Relaxed structures: HoTiGe

Superlattices of HoTiGe and YTiGe were built with (100) interfaces. Each has n planes of Ho and then n of Y, and n was varied. Each stands free: its atoms and lattice relaxed, so the two kinds of layer share one in-plane lattice. The two pure crystals are given unstrained, in the same structure.

HoTiGe (P4/nmm), spin-polarized, relaxed in PBEsol (VASP):
{"group": "P4/nmm", "origin": 2, "cell": {"a": 4.016, "c": 7.602}, "sites": [["Ge", "2c", 0.25, 0.25, 0.24], ["Ho", "2c", 0.25, 0.25, 0.6584], ["Ti", "2a", 0.25, 0.75, 0]]}

HoTiGe (P4/nmm), spin-polarized, relaxed in r2SCAN (our DFT code) (doubtful):
{"group": "P4/nmm", "origin": 2, "cell": {"a": 4.023, "c": 7.705}, "sites": [["Ge", "2c", 0.25, 0.25, 0.2406], ["Ho", "2c", 0.25, 0.25, 0.6509], ["Ti", "2a", 0.25, 0.75, 0]]}

YTiGe (P4/nmm), relaxed in PBEsol (VASP):
{"group": "P4/nmm", "origin": 2, "cell": {"a": 4.011, "c": 7.586}, "sites": [["Ge", "2c", 0.25, 0.25, 0.243], ["Ti", "2a", 0.25, 0.75, 0], ["Y", "2c", 0.25, 0.25, 0.6566]]}
